Crystal record: Fe3Co3Ni2 (Pmmm)

Fe3Co3Ni2 was derived from Fe3Co3Pt2 (Pmmm; itself made from Fe3Pt2Ni3 by substitution) by replacing Pt by Ni.

Structure relaxed by PBEsol in the program Quantum ESPRESSO. Also run on that structure: r2SCAN (VASP) and vdW-DF-cx (VASP). Relaxed separately: the machine-learned potential PET-OMat-S.

Computing times, on virtual CPUs of a shared Intel Xeon server
Method | k-points | One run
PBEsol (Quantum ESPRESSO) | 10×10×5 | 3.5 min on 16 CPUs
vdW-DF-cx (VASP) | 10×10×5 | not given
r2SCAN (VASP) | 10×10×5 | not given
PET-OMat-S | n/a | under 1 s on 1 CPU
One run is the wall time to compute the 8-atom cell from scratch, at fixed geometry with those k-points, plus any analysis of its bands, orbitals and charges, which differs between methods.

The density of states is a broadened average over interpolated bands, and can be 20% or more from the value at the Fermi level itself. The spins were started parallel, and another order may lie lower.

Property | Method and value
Formation energy (eV/atom) | PBEsol gives −0.015, PET-OMat-S gives −0.015
Spin moment per atom (μB) | PBEsol gives 1.74, r2SCAN gives 1.85, vdW-DF-cx gives 1.69
Volume per atom (Å³) | PBEsol gives 10.72, PET-OMat-S gives 11.18
Bulk modulus (GPa) | PET-OMat-S gives 164
Density of states at E_F (states/eV per atom) | PBEsol gives 0.91, r2SCAN gives 0.70, vdW-DF-cx gives 1.00

It has no band gap in PBEsol, and the states at the Fermi level are mainly Co d and Fe d.

At 0 K, PET-OMat-S finds no imaginary vibration in a supercell of 64 atoms.

data_Fe3Co3Ni2
_symmetry_space_group_name_H-M 'Pmmm'
_symmetry_Int_Tables_number 47
_cell_length_a 3.441
_cell_length_b 3.508
_cell_length_c 7.104
_cell_angle_alpha 90
_cell_angle_beta 90
_cell_angle_gamma 90
loop_
_atom_site_label
_atom_site_fract_x
_atom_site_fract_y
_atom_site_fract_z
Fe1 0.5 0.5 0.244
Fe2 0.5 0 0.5
Co1 0.5 0 0
Co2 0 0.5 0.5
Co3 0 0.5 0
Ni1 0 0 0.2467